Computed properties of LiHg2Al2 (P4/nmm)

LiHg2Al2 was modelled from LiZn2Al2 (P4/nmm; itself made from CaBe2Ge2 by substitution) by replacing Zn by Hg.

Structure relaxed by PBEsol in the program VASP. Relaxed separately: the machine-learned potential PET-OMAD-S.

Computing times, on virtual CPUs of a shared server
Method | k-points | One run
PBEsol (VASP) | 9×9×3 | 2.9 min on 1 CPU
PET-OMAD-S | n/a | under 1 s on 1 CPU
One run is the wall time to compute the 10-atom cell from scratch, at fixed geometry with those k-points, plus any analysis of its bands, orbitals and charges, which differs between methods.

A machine-learned potential finds that this structure, once disturbed, distorts and gains at least 49 meV per atom. The density of states is a broadened average over interpolated bands, and can be 20% or more from the value at the Fermi level itself.

The crystal is tetragonal (P4/nmm). Its primitive cell in fractional coordinates:
a, b, c = 4.169, 4.169, 12.116 Å; α, β, γ = 90°, 90°, 90°
Li 0.5 0 0.7777
Li 0 0.5 0.2223
Al 0.5 0.5 0
Al 0 0 0
Al 0.5 0 0.3535
Al 0 0.5 0.6465
Hg 0 0.5 0.8546
Hg 0.5 0 0.1454
Hg 0.5 0.5 0.5
Hg 0 0 0.5

Formation energy (eV/atom): PBEsol gives −0.027, PET-OMAD-S gives −0.043
Volume per atom (Å³): PBEsol gives 21.05, PET-OMAD-S gives 20.90
Density of states at E_F (states/eV per atom): PBEsol gives 0.42

It has no band gap in PBEsol, and the states at the Fermi level are mainly Hg p and Al p.

At 0 K, PET-OMAD-S finds it unstable against strain.